Relaxed structures: MnCoGe

Films of MnCoGe with (11-20) faces were cut to different thicknesses. Each has the bulk's composition, and bare surfaces. Indices refer to the conventional cell of the ordered crystal (P63/mmc). The in-plane lattice was held at the bulk's, and all atoms relaxed.

The (11-20) surface of MnCoGe (P63/mmc), 4.0 Å film, spin-polarized, relaxed in PBEsol (Quantum ESPRESSO):
12
Lattice="5.0284 0 0 0 6.9684 0 0 0 15.0112" pbc="T T F"
Ge 3.771 1.382 6.305
Ge 1.257 5.587 6.305
Co 1.257 1.096 6.404
Co 3.771 5.873 6.404
Mn 0 3.484 6.857
Mn 2.514 3.484 6.857
Mn 0 0 8.154
Mn 2.514 0 8.154
Co 3.771 2.389 8.607
Co 1.257 4.58 8.607
Ge 1.257 2.102 8.707
Ge 3.771 4.866 8.707

The (11-20) surface of MnCoGe (P63/mmc), 6.0 Å film, spin-polarized, relaxed in PBEsol (Quantum ESPRESSO):
18
Lattice="5.0284 0 0 0 6.9684 0 0 0 17.0224" pbc="T T F"
Ge 3.771 1.296 6.321
Ge 1.257 5.672 6.321
Co 1.257 1.054 6.541
Co 3.771 5.914 6.541
Mn 0 3.484 6.603
Mn 2.514 3.484 6.603
Mn 0 0 8.511
Mn 2.514 0 8.511
Ge 1.257 2.293 8.511
Co 3.771 2.28 8.511
Co 1.257 4.688 8.511
Ge 3.771 4.675 8.511
Mn 0 3.484 10.42
Mn 2.514 3.484 10.42
Co 1.257 1.054 10.482
Co 3.771 5.914 10.482
Ge 3.771 1.296 10.701
Ge 1.257 5.672 10.701
